Relaxed structures: ZnSiAs2

In ZnSiAs2, one Si atom in 10 was replaced by Co, Ni or Te. All runs used one cell of 40 atoms, in which the atoms and the lattice relaxed.

Co substituting for Si in ZnSiAs2 (I-42d), 1 in 10, spin-polarized, relaxed in r2SCAN:
{"group": "I-4", "cell": {"a": 12.471, "c": 10.991}, "sites": [["As", "8g", 0.0466, 0.1469, 0.8745], ["As", "8g", 0.0473, 0.6557, 0.6257], ["As", "8g", 0.0511, 0.6387, 0.1233], ["As", "8g", 0.0542, 0.1536, 0.3754], ["As", "8g", 0.2462, 0.7495, 0.8732], ["Co", "2c", 0, 0.5, 0.25], ["Si", "2a", 0, 0, 0], ["Si", "8g", 0.0999, 0.8011, 0.7496], ["Si", "8g", 0.1015, 0.3006, 0.502], ["Zn", "2b", 0, 0, 0.5], ["Zn", "2d", 0, 0.5, 0.75], ["Zn", "8g", 0.0977, 0.7951, 0.2473], ["Zn", "8g", 0.0993, 0.3003, 0.9994]]}

Co substituting for Si in ZnSiAs2 (I-42d), 1 in 10, spin-polarized, relaxed in PBEsol:
{"group": "I-4", "cell": {"a": 12.423, "c": 10.947}, "sites": [["As", "8g", 0.0474, 0.1478, 0.875], ["As", "8g", 0.0479, 0.6544, 0.625], ["As", "8g", 0.0497, 0.6369, 0.1272], ["As", "8g", 0.0533, 0.1531, 0.3752], ["As", "8g", 0.2468, 0.7495, 0.8732], ["Co", "2c", 0, 0.5, 0.25], ["Si", "2a", 0, 0, 0], ["Si", "8g", 0.0998, 0.8007, 0.7493], ["Si", "8g", 0.1014, 0.3011, 0.5009], ["Zn", "2b", 0, 0, 0.5], ["Zn", "2d", 0, 0.5, 0.75], ["Zn", "8g", 0.0978, 0.7955, 0.2469], ["Zn", "8g", 0.099, 0.3004, 0.0007]]}

Ni substituting for Si in ZnSiAs2 (I-42d), 1 in 10, relaxed in r2SCAN:
{"group": "I-4", "cell": {"a": 12.419, "c": 11.061}, "sites": [["As", "8g", 0.0476, 0.6565, 0.6273], ["As", "8g", 0.0486, 0.6351, 0.1197], ["As", "8g", 0.0489, 0.1453, 0.8732], ["As", "8g", 0.0533, 0.1547, 0.376], ["As", "8g", 0.2457, 0.7511, 0.8733], ["Ni", "2c", 0, 0.5, 0.25], ["Si", "2a", 0, 0, 0], ["Si", "8g", 0.0993, 0.8029, 0.7498], ["Si", "8g", 0.1014, 0.3011, 0.5038], ["Zn", "2b", 0, 0, 0.5], ["Zn", "2d", 0, 0.5, 0.75], ["Zn", "8g", 0.0968, 0.7901, 0.2473], ["Zn", "8g", 0.0996, 0.2998, 0.9966]]}

Ni substituting for Si in ZnSiAs2 (I-42d), 1 in 10, relaxed in PBEsol:
{"group": "I-4", "cell": {"a": 12.396, "c": 11.004}, "sites": [["As", "8g", 0.0478, 0.655, 0.626], ["As", "8g", 0.0487, 0.1467, 0.8738], ["As", "8g", 0.0488, 0.6361, 0.1229], ["As", "8g", 0.0527, 0.1539, 0.3757], ["As", "8g", 0.2471, 0.7509, 0.8727], ["Ni", "2c", 0, 0.5, 0.25], ["Si", "2a", 0, 0, 0], ["Si", "8g", 0.0996, 0.8019, 0.7493], ["Si", "8g", 0.102, 0.3013, 0.5025], ["Zn", "2b", 0, 0, 0.5], ["Zn", "2d", 0, 0.5, 0.75], ["Zn", "8g", 0.0968, 0.7921, 0.2463], ["Zn", "8g", 0.0993, 0.2998, 0.9985]]}

Te substituting for Si in ZnSiAs2 (I-42d), 1 in 10, relaxed in r2SCAN:
{"group": "I-4", "cell": {"a": 12.603, "c": 11.104}, "sites": [["As", "8g", 0.0428, 0.1447, 0.8715], ["As", "8g", 0.0453, 0.6571, 0.628], ["As", "8g", 0.0558, 0.1537, 0.3772], ["As", "8g", 0.058, 0.6645, 0.0999], ["As", "8g", 0.2485, 0.251, 0.1303], ["Si", "2a", 0, 0, 0], ["Si", "8g", 0.1023, 0.8014, 0.7495], ["Si", "8g", 0.1047, 0.2952, 0.5083], ["Te", "2c", 0, 0.5, 0.25], ["Zn", "2b", 0, 0, 0.5], ["Zn", "2d", 0, 0.5, 0.75], ["Zn", "8g", 0.0965, 0.8016, 0.2482], ["Zn", "8g", 0.1044, 0.2982, 0.9897]]}

Te substituting for Si in ZnSiAs2 (I-42d), 1 in 10, relaxed in PBEsol:
{"group": "I-4", "cell": {"a": 12.555, "c": 11.08}, "sites": [["As", "8g", 0.0439, 0.1451, 0.8716], ["As", "8g", 0.0456, 0.6562, 0.6282], ["As", "8g", 0.055, 0.1532, 0.3773], ["As", "8g", 0.057, 0.6653, 0.1], ["As", "8g", 0.2482, 0.2518, 0.1302], ["Si", "2a", 0, 0, 0], ["Si", "8g", 0.1022, 0.8013, 0.7498], ["Si", "8g", 0.1046, 0.2953, 0.508], ["Te", "2c", 0, 0.5, 0.25], ["Zn", "2b", 0, 0, 0.5], ["Zn", "2d", 0, 0.5, 0.75], ["Zn", "8g", 0.0962, 0.8013, 0.2485], ["Zn", "8g", 0.1052, 0.2982, 0.9894]]}
